Relaxed structures: Ti5Si3

In Ti5Si3, one Ti atom in 20 (8-fold site) was replaced by Y, Rh or Lu. All runs used one cell of 32 atoms, in which the atoms and the lattice relaxed.

Y substituting for Ti (8-fold site) in Ti5Si3 (P63/mcm), 1 in 20, relaxed in r2SCAN:
{"group": "P312", "cell": {"a": 7.496, "c": 10.388}, "sites": [["Si", "6l", 0.3917, 0.0004, 0.3771], ["Si", "6l", 0.3918, 0.009, 0.8646], ["Ti", "1d", "1/3", "2/3", 0.5], ["Ti", "1e", "2/3", "1/3", 0], ["Ti", "1f", "2/3", "1/3", 0.5], ["Ti", "2h", "1/3", "2/3", 0.2574], ["Ti", "2i", "2/3", "1/3", 0.2545], ["Ti", "6l", 0.0009, 0.2504, 0.129], ["Ti", "6l", 0.2509, 0.0006, 0.6218], ["Y", "1c", "1/3", "2/3", 0]]}

Y substituting for Ti (8-fold site) in Ti5Si3 (P63/mcm), 1 in 20, relaxed in PBEsol:
{"group": "P312", "cell": {"a": 7.452, "c": 10.288}, "sites": [["Si", "6l", 0.3922, 0.0002, 0.3769], ["Si", "6l", 0.3925, 0.0091, 0.8651], ["Ti", "1d", "1/3", "2/3", 0.5], ["Ti", "1e", "2/3", "1/3", 0], ["Ti", "1f", "2/3", "1/3", 0.5], ["Ti", "2h", "1/3", "2/3", 0.2565], ["Ti", "2i", "2/3", "1/3", 0.2544], ["Ti", "6l", 0.001, 0.2497, 0.128], ["Ti", "6l", 0.25, 0.0007, 0.6221], ["Y", "1c", "1/3", "2/3", 0]]}

Y substituting for Ti (8-fold site) in Ti5Si3 (P63/mcm), 1 in 20, relaxed in r2SCAN+SOC:
{"group": "P312", "cell": {"a": 7.497, "c": 10.386}, "sites": [["Si", "6l", 0.3917, 0.0004, 0.3771], ["Si", "6l", 0.3918, 0.0089, 0.8647], ["Ti", "1d", "1/3", "2/3", 0.5], ["Ti", "1e", "2/3", "1/3", 0], ["Ti", "1f", "2/3", "1/3", 0.5], ["Ti", "2h", "1/3", "2/3", 0.2574], ["Ti", "2i", "2/3", "1/3", 0.2545], ["Ti", "6l", 0.0009, 0.2506, 0.129], ["Ti", "6l", 0.251, 0.0006, 0.6217], ["Y", "1c", "1/3", "2/3", 0]]}

Y substituting for Ti (8-fold site) in Ti5Si3 (P63/mcm), 1 in 20, relaxed in HSE06:
{"group": "P312", "cell": {"a": 7.464, "c": 10.348}, "sites": [["Si", "6l", 0.3919, 0.0009, 0.3772], ["Si", "6l", 0.3921, 0.0088, 0.8651], ["Ti", "1d", "1/3", "2/3", 0.5], ["Ti", "1e", "2/3", "1/3", 0], ["Ti", "1f", "2/3", "1/3", 0.5], ["Ti", "2h", "1/3", "2/3", 0.2582], ["Ti", "2i", "2/3", "1/3", 0.2542], ["Ti", "6l", 0.0009, 0.25, 0.1292], ["Ti", "6l", 0.2503, 0.0003, 0.6218], ["Y", "1c", "1/3", "2/3", 0]]}

Rh substituting for Ti (8-fold site) in Ti5Si3 (P63/mcm), 1 in 20, relaxed in r2SCAN:
{"group": "P312", "cell": {"a": 7.421, "c": 10.185}, "sites": [["Rh", "1c", "1/3", "2/3", 0], ["Si", "6l", 0.0004, 0.3916, 0.3747], ["Si", "6l", 0.0017, 0.3956, 0.8804], ["Ti", "1d", "1/3", "2/3", 0.5], ["Ti", "1e", "2/3", "1/3", 0], ["Ti", "1f", "2/3", "1/3", 0.5], ["Ti", "2h", "1/3", "2/3", 0.2512], ["Ti", "2i", "2/3", "1/3", 0.2493], ["Ti", "6l", 0.0003, 0.2509, 0.6275], ["Ti", "6l", 0.2479, 0.0035, 0.1249]]}

Rh substituting for Ti (8-fold site) in Ti5Si3 (P63/mcm), 1 in 20, relaxed in PBEsol:
{"group": "P312", "cell": {"a": 7.379, "c": 10.108}, "sites": [["Rh", "1c", "1/3", "2/3", 0], ["Si", "6l", 0.0001, 0.392, 0.3747], ["Si", "6l", 0.0016, 0.3958, 0.8799], ["Ti", "1d", "1/3", "2/3", 0.5], ["Ti", "1e", "2/3", "1/3", 0], ["Ti", "1f", "2/3", "1/3", 0.5], ["Ti", "2h", "1/3", "2/3", 0.2516], ["Ti", "2i", "2/3", "1/3", 0.2492], ["Ti", "6l", 0.0006, 0.2502, 0.6276], ["Ti", "6l", 0.247, 0.0033, 0.1249]]}

Rh substituting for Ti (8-fold site) in Ti5Si3 (P63/mcm), 1 in 20, relaxed in r2SCAN+SOC:
{"group": "P312", "cell": {"a": 7.421, "c": 10.184}, "sites": [["Rh", "1c", "1/3", "2/3", 0], ["Si", "6l", 0.0004, 0.3916, 0.3747], ["Si", "6l", 0.0016, 0.3956, 0.8804], ["Ti", "1d", "1/3", "2/3", 0.5], ["Ti", "1e", "2/3", "1/3", 0], ["Ti", "1f", "2/3", "1/3", 0.5], ["Ti", "2h", "1/3", "2/3", 0.2512], ["Ti", "2i", "2/3", "1/3", 0.2493], ["Ti", "6l", 0.0003, 0.251, 0.6275], ["Ti", "6l", 0.2479, 0.0035, 0.1248]]}

Rh substituting for Ti (8-fold site) in Ti5Si3 (P63/mcm), 1 in 20, relaxed in HSE06:
{"group": "P312", "cell": {"a": 7.39, "c": 10.151}, "sites": [["Rh", "1c", "1/3", "2/3", 0], ["Si", "6l", 0.0007, 0.3916, 0.3746], ["Si", "6l", 0.0019, 0.3957, 0.8805], ["Ti", "1d", "1/3", "2/3", 0.5], ["Ti", "1e", "2/3", "1/3", 0], ["Ti", "1f", "2/3", "1/3", 0.5], ["Ti", "2h", "1/3", "2/3", 0.2516], ["Ti", "2i", "2/3", "1/3", 0.2493], ["Ti", "6l", 0.248, 0.0045, 0.1247], ["Ti", "6l", 0.2502, 0.0002, 0.6271]]}

Lu substituting for Ti (8-fold site) in Ti5Si3 (P63/mcm), 1 in 20, relaxed in r2SCAN:
{"group": "P312", "cell": {"a": 7.481, "c": 10.348}, "sites": [["Lu", "1c", "1/3", "2/3", 0], ["Si", "6l", 0.3915, 0.0063, 0.8674], ["Si", "6l", 0.3918, 0.0006, 0.3767], ["Ti", "1d", "1/3", "2/3", 0.5], ["Ti", "1e", "2/3", "1/3", 0], ["Ti", "1f", "2/3", "1/3", 0.5], ["Ti", "2h", "1/3", "2/3", 0.2569], ["Ti", "2i", "2/3", "1/3", 0.2532], ["Ti", "6l", 0.0005, 0.2507, 0.1277], ["Ti", "6l", 0.2507, 0.0003, 0.6227]]}

Lu substituting for Ti (8-fold site) in Ti5Si3 (P63/mcm), 1 in 20, relaxed in PBEsol:
{"group": "P312", "cell": {"a": 7.438, "c": 10.258}, "sites": [["Lu", "1c", "1/3", "2/3", 0], ["Si", "6l", 0.3922, 0.0064, 0.8676], ["Si", "6l", 0.3923, 0.0005, 0.3766], ["Ti", "1d", "1/3", "2/3", 0.5], ["Ti", "1e", "2/3", "1/3", 0], ["Ti", "1f", "2/3", "1/3", 0.5], ["Ti", "2h", "1/3", "2/3", 0.2564], ["Ti", "2i", "2/3", "1/3", 0.2533], ["Ti", "6l", 0.0006, 0.2498, 0.1272], ["Ti", "6l", 0.2498, 0.0004, 0.6229]]}

Lu substituting for Ti (8-fold site) in Ti5Si3 (P63/mcm), 1 in 20, relaxed in r2SCAN+SOC:
{"group": "P312", "cell": {"a": 7.481, "c": 10.345}, "sites": [["Lu", "1c", "1/3", "2/3", 0], ["Si", "6l", 0.3915, 0.0062, 0.8676], ["Si", "6l", 0.3918, 0.0006, 0.3767], ["Ti", "1d", "1/3", "2/3", 0.5], ["Ti", "1e", "2/3", "1/3", 0], ["Ti", "1f", "2/3", "1/3", 0.5], ["Ti", "2h", "1/3", "2/3", 0.2569], ["Ti", "2i", "2/3", "1/3", 0.2532], ["Ti", "6l", 0.0005, 0.2508, 0.1277], ["Ti", "6l", 0.2508, 0.0003, 0.6227]]}

Lu substituting for Ti (8-fold site) in Ti5Si3 (P63/mcm), 1 in 20, relaxed in HSE06:
{"group": "P312", "cell": {"a": 7.452, "c": 10.319}, "sites": [["Lu", "1c", "1/3", "2/3", 0], ["Si", "6l", 0.3919, 0.0068, 0.8671], ["Si", "6l", 0.392, 0.001, 0.3769], ["Ti", "1d", "1/3", "2/3", 0.5], ["Ti", "1e", "2/3", "1/3", 0], ["Ti", "1f", "2/3", "1/3", 0.5], ["Ti", "2h", "1/3", "2/3", 0.258], ["Ti", "2i", "2/3", "1/3", 0.2533], ["Ti", "6l", 0.0006, 0.2502, 0.1281], ["Ti", "6l", 0.2502, 0.0001, 0.6226]]}
